Relaxed structures: CsPbI3

In CsPbI3, every I atom was replaced by Cl or Br. Each began in the structure of CsPbI3, and the atoms and the lattice relaxed within its symmetry.

CsPbI3 (Pm-3m), unstable to distortion according to a learned potential, relaxed in SCAN (GPAW):
{"group": "Pm-3m", "cell": {"a": 6.319}, "sites": [["Cs", "1b", 0.5, 0.5, 0.5], ["I", "3d", 0, 0, 0.5], ["Pb", "1a", 0, 0, 0]]}

CsPbCl3 (Pm-3m), unstable to distortion according to a learned potential, relaxed in SCAN (GPAW):
{"group": "Pm-3m", "cell": {"a": 5.641}, "sites": [["Cl", "3d", 0, 0, 0.5], ["Cs", "1b", 0.5, 0.5, 0.5], ["Pb", "1a", 0, 0, 0]]}

CsPbBr3 (Pm-3m), held on the lattice of CsPbI3, relaxed in SCAN (GPAW):
{"group": "Pm-3m", "cell": {"a": 6.319}, "sites": [["Br", "3d", 0, 0, 0.5], ["Cs", "1b", 0.5, 0.5, 0.5], ["Pb", "1a", 0, 0, 0]]}

CsPbBr3 (Pm-3m), held on the lattice of CsPbI3, relaxed in LDA (CP2K):
{"group": "Pm-3m", "cell": {"a": 6.152}, "sites": [["Br", "3d", 0, 0, 0.5], ["Cs", "1b", 0.5, 0.5, 0.5], ["Pb", "1a", 0, 0, 0]]}
